Relaxed structures: PtNiCu2

The crystal structure of PtNiCu2 was changed from P4/mmm to I-4m2 or I4/mmm. The composition was held, and the atoms and the lattice relaxed within each structure's symmetry.

PtNiCu2 (P4/mmm), relaxed in vdW-DF2 (VASP):
{"group": "P4/mmm", "cell": {"a": 3.792, "c": 3.878}, "sites": [["Cu", "2e", 0, 0.5, 0.5], ["Ni", "1a", 0, 0, 0], ["Pt", "1c", 0.5, 0.5, 0]]}

PtNiCu2 (P4/mmm), relaxed in r2SCAN+rVV10 (our DFT code):
{"group": "P4/mmm", "cell": {"a": 3.624, "c": 3.684}, "sites": [["Cu", "2e", 0, 0.5, 0.5], ["Ni", "1a", 0, 0, 0], ["Pt", "1c", 0.5, 0.5, 0]]}

PtNiCu2 (I-4m2), relaxed in r2SCAN+rVV10 (our DFT code):
{"group": "I-4m2", "cell": {"a": 3.678, "c": 7.16}, "sites": [["Cu", "2b", 0, 0, 0.5], ["Cu", "2c", 0, 0.5, 0.25], ["Ni", "2a", 0, 0, 0], ["Pt", "2d", 0, 0.5, 0.75]]}

PtNiCu2 (I4/mmm), relaxed in r2SCAN (our DFT code):
{"group": "I4/mmm", "cell": {"a": 3.645, "c": 7.372}, "sites": [["Cu", "4d", 0, 0.5, 0.25], ["Ni", "2a", 0, 0, 0], ["Pt", "2b", 0, 0, 0.5]]}

PtNiCu2 (I4/mmm), relaxed in LDA (VASP):
{"group": "I4/mmm", "cell": {"a": 3.601, "c": 7.277}, "sites": [["Cu", "4d", 0, 0.5, 0.25], ["Ni", "2a", 0, 0, 0], ["Pt", "2b", 0, 0, 0.5]]}

PtNiCu2 (I4/mmm), relaxed in vdW-DF2 (VASP):
{"group": "I4/mmm", "cell": {"a": 3.801, "c": 7.727}, "sites": [["Cu", "4d", 0, 0.5, 0.25], ["Ni", "2a", 0, 0, 0], ["Pt", "2b", 0, 0, 0.5]]}

PtNiCu2 (I4/mmm), relaxed in r2SCAN+rVV10 (our DFT code):
{"group": "I4/mmm", "cell": {"a": 3.632, "c": 7.337}, "sites": [["Cu", "4d", 0, 0.5, 0.25], ["Ni", "2a", 0, 0, 0], ["Pt", "2b", 0, 0, 0.5]]}
